Relaxed structures: Mn3Ni3AsP2

In Mn3Ni3AsP2, every As atom was replaced by Ge, Sb or Bi. Each began in the structure of Mn3Ni3AsP2, and the atoms and the lattice relaxed within its symmetry.

Mn3Ni3SbP2 (P-6), held on the lattice of Mn3Ni3AsP2, spin-polarized, relaxed in PBE:
{"group": "P-6", "cell": {"a": 5.958, "c": 3.491}, "sites": [["Mn", "3j", 0.0846, 0.7103, 0], ["Ni", "3k", 0.4323, 0.0799, 0.5], ["P", "1d", "1/3", "2/3", 0.5], ["P", "1e", "2/3", "1/3", 0], ["Sb", "1b", 0, 0, 0.5]]}
